Relaxed structures: PtS2

In PtS2, one S atom in 18 was replaced by Te or I. All runs used one cell of 27 atoms, in which the atoms and the lattice relaxed.

PtS2 (P-3m1), relaxed in rev-vdW-DF2 (VASP):
{"group": "P-3m1", "cell": {"a": 3.579, "c": 5.009}, "sites": [["Pt", "1a", 0, 0, 0], ["S", "2d", "1/3", "2/3", 0.7555]]}

Te substituting for S in PtS2 (P-3m1), 1 in 18, relaxed in rev-vdW-DF2 (VASP):
{"group": "R3m", "cell": {"a": 10.804, "c": 15.326}, "sites": [["Pt", "9b", 0.2195, 0.439, 0.7749], ["Pt", "9b", 0.2218, 0.1109, 0.4449], ["Pt", "9b", 0.222, 0.4441, 0.4486], ["S", "3a", 0, 0, 0.3665], ["S", "3a", 0, 0, 0.703], ["S", "9b", 0.1092, 0.2184, 0.1862], ["S", "9b", 0.1103, 0.2206, 0.5258], ["S", "9b", 0.1111, 0.2222, 0.8627], ["S", "18c", 0.0056, 0.334, 0.3655], ["Te", "3a", 0, 0, 0.0082]]}

I substituting for S in PtS2 (P-3m1), 1 in 18, relaxed in rev-vdW-DF2 (VASP):
{"group": "R3m", "cell": {"a": 10.777, "c": 15.739}, "sites": [["I", "3a", 0, 0, 0.9995], ["Pt", "9b", 0.2199, 0.4398, 0.7756], ["Pt", "9b", 0.2218, 0.1109, 0.4452], ["Pt", "9b", 0.2221, 0.1111, 0.7825], ["S", "3a", 0, 0, 0.3679], ["S", "3a", 0, 0, 0.7048], ["S", "9b", 0.1082, 0.5541, 0.5268], ["S", "9b", 0.1094, 0.2188, 0.1859], ["S", "9b", 0.1103, 0.2206, 0.5243], ["S", "18c", 0.0053, 0.3342, 0.3679]]}
